Relaxed structures: Ge7Si

In Ge7Si, every Si atom was replaced by C or Sn. Each began in the structure of Ge7Si, and the atoms and the lattice relaxed within its symmetry.

Ge7C (P3m1), relaxed in PBEsol (GPAW):
{"group": "P3m1", "cell": {"a": 3.835, "c": 12.669}, "sites": [["C", "1a", 0, 0, 0.9106], ["Ge", "1a", 0, 0, 0.0679], ["Ge", "1a", 0, 0, 0.4072], ["Ge", "1a", 0, 0, 0.5997], ["Ge", "1b", "1/3", "2/3", 0.1416], ["Ge", "1b", "1/3", "2/3", 0.3346], ["Ge", "1c", "2/3", "1/3", 0.6714], ["Ge", "1c", "2/3", "1/3", 0.8669]]}
